Relaxed structures: WCrTe4

One point defect at a time was put into WCrTe4: W-on-Te antisite (next to 3 Cr); Te interstitial. The perfect cell has 24 atoms. Its lattice was held, and the atoms relaxed.

A neutral W-on-Te antisite (next to 3 Cr) in WCrTe4 (P-6m2), 24-atom cell, spin-polarized, relaxed in rev-vdW-DF2 (VASP):
{"group": "P3m1", "cell": {"a": 7.161, "c": 13.802}, "sites": [["Cr", "1c", "2/3", "1/3", 0.0025], ["Cr", "3d", 0.1576, 0.3153, 0.0035], ["Te", "1b", "1/3", "2/3", 0.8887], ["Te", "1c", "2/3", "1/3", 0.369], ["Te", "1c", "2/3", "1/3", 0.6305], ["Te", "3d", 0.1664, 0.3327, 0.6311], ["Te", "3d", 0.1679, 0.3358, 0.3691], ["Te", "3d", 0.3361, 0.168, 0.8781], ["Te", "3d", 0.3365, 0.1683, 0.1274], ["W", "1b", "1/3", "2/3", 0.0818], ["W", "1b", "1/3", "2/3", 0.501], ["W", "3d", 0.3333, 0.1666, 0.4996]]}

A neutral Te interstitial in WCrTe4 (P-6m2), 24-atom cell, spin-polarized, relaxed in rev-vdW-DF2 (VASP):
{"group": "Amm2", "cell": {"a": 13.802, "b": 7.161, "c": 12.403}, "sites": [["Cr", "2a", 0, 0, 0.3386], ["Cr", "2a", 0, 0, 0.978], ["Cr", "4d", 0, 0.2054, 0.5883], ["Te", "2a", 0, 0, 0.7678], ["Te", "4c", 0.1145, 0, 0.162], ["Te", "4c", 0.1608, 0, 0.6316], ["Te", "4c", 0.3676, 0, 0.3311], ["Te", "4c", 0.3693, 0, 0.83], ["Te", "8f", 0.1268, 0.2388, 0.4219], ["Te", "8f", 0.3709, 0.2468, 0.0801], ["W", "2b", 0.5, 0, 0.1667], ["W", "2b", 0.5, 0, 0.6633], ["W", "4e", 0.5, 0.2494, 0.4124]]}
